Relaxed structures: W3MoSe5Te3

Shear strain was applied to W3MoSe5Te3 between [010] and [001]. The strain is the decrease of the right angle between them, in hundredths of a radian. Indices refer to the conventional cell of the ordered crystal (Pm). Only the atoms relaxed in the strained cells.

W3MoSe5Te3 (Pm), +1.8% shear strain between [010] and [001], relaxed in PBE+D3(BJ) (GPAW):
12
Lattice="0 0.0008 -5.8076 -3.3556 -0.0302 0 0.1184 13.1475 -0.0003" pbc="T T T"
Te -1.656 5.081 -4.85
Te -1.629 1.355 -4.849
W -1.594 9.863 -4.843
Se -3.26 8.195 -3.87
Se 0.072 11.522 -3.858
W -3.32 3.204 -3.846
Se -3.305 1.543 -1.939
Te 0.023 5.144 -1.934
Mo 0.081 9.868 -1.923
W -1.64 3.215 -1.004
Se -1.585 8.204 -0.96
Se -1.61 11.513 -0.971

W3MoSe5Te3 (Pm), +3.6% shear strain between [010] and [001], relaxed in PBE+D3(BJ) (GPAW):
12
Lattice="0 0.0008 -5.8076 -3.3556 -0.0604 0 0.2368 13.1475 -0.0003" pbc="T T T"
Te -1.577 1.343 -4.863
Te -1.632 5.066 -4.864
W -1.513 9.847 -4.829
W -3.282 3.175 -3.859
Se -3.166 8.164 -3.857
Se 0.142 11.52 -3.843
Se -3.253 1.515 -1.953
Te 0.047 5.145 -1.948
Mo 0.16 9.866 -1.909
W -1.601 3.202 -1.018
Se -1.545 11.496 -0.957
Se -1.493 8.188 -0.946

W3MoSe5Te3 (Pm), +5.4% shear strain between [010] and [001], relaxed in PBE+D3(BJ) (GPAW):
12
Lattice="0 0.0008 -5.8076 -3.3556 -0.0906 0 0.3551 13.1475 -0.0003" pbc="T T T"
Te -1.522 1.332 -4.886
Te -1.606 5.052 -4.886
W -1.434 9.83 -4.808
W -3.241 3.147 -3.881
Se -3.074 8.133 -3.836
Se 0.209 11.517 -3.82
Se -3.198 1.488 -1.975
Te 0.074 5.146 -1.969
Mo 0.236 9.863 -1.887
W -1.56 3.189 -1.04
Se -1.404 8.172 -0.924
Se -1.483 11.477 -0.935
